Relaxed structures: AgAu

In AgAu, every Au atom was replaced by Al, Ni or Cu. Each began in the structure of AgAu, and the atoms and the lattice relaxed within its symmetry.

AgAu (Pmma), relaxed in r2SCAN (VASP):
{"group": "Pmma", "cell": {"a": 4.814, "b": 2.855, "c": 5.078}, "sites": [["Ag", "2f", 0.25, 0.5, 0.1621], ["Au", "2e", 0.25, 0, 0.664]]}

AgAu (Pmma), relaxed in LDA (GPAW):
{"group": "Pmma", "cell": {"a": 4.709, "b": 2.819, "c": 4.948}, "sites": [["Ag", "2f", 0.25, 0.5, 0.1636], ["Au", "2e", 0.25, 0, 0.6657]]}

AgAu (Pmma), relaxed in r2SCAN-L (VASP):
{"group": "Pmma", "cell": {"a": 4.82, "b": 2.924, "c": 5.084}, "sites": [["Ag", "2f", 0.25, 0.5, 0.1656], ["Au", "2e", 0.25, 0, 0.6673]]}

AlAg (Pmma), relaxed in r2SCAN (VASP):
{"group": "Pmma", "cell": {"a": 4.692, "b": 2.848, "c": 4.874}, "sites": [["Ag", "2f", 0.25, 0.5, 0.1768], ["Al", "2e", 0.25, 0, 0.6747]]}

CuAg (Pmma), relaxed in LDA (GPAW):
{"group": "Pmma", "cell": {"a": 4.352, "b": 2.763, "c": 4.504}, "sites": [["Ag", "2f", 0.25, 0.5, 0.1885], ["Cu", "2e", 0.25, 0, 0.6771]]}

CuAg (Pmma), relaxed in r2SCAN-L (VASP):
{"group": "Pmma", "cell": {"a": 4.484, "b": 2.83, "c": 4.671}, "sites": [["Ag", "2f", 0.25, 0.5, 0.1848], ["Cu", "2e", 0.25, 0, 0.6711]]}

CuAg (Pmma), held on the lattice of AgAu, relaxed in r2SCAN (VASP):
{"group": "Pmma", "cell": {"a": 4.814, "b": 2.855, "c": 5.078}, "sites": [["Ag", "2f", 0.25, 0.5, 0.1768], ["Cu", "2e", 0.25, 0, 0.6524]]}

CuAg (Pmma), held on the lattice of AgAu, relaxed in PBEsol (VASP):
{"group": "Pmma", "cell": {"a": 4.743, "b": 2.829, "c": 5.001}, "sites": [["Ag", "2f", 0.25, 0.5, 0.1766], ["Cu", "2e", 0.25, 0, 0.6575]]}
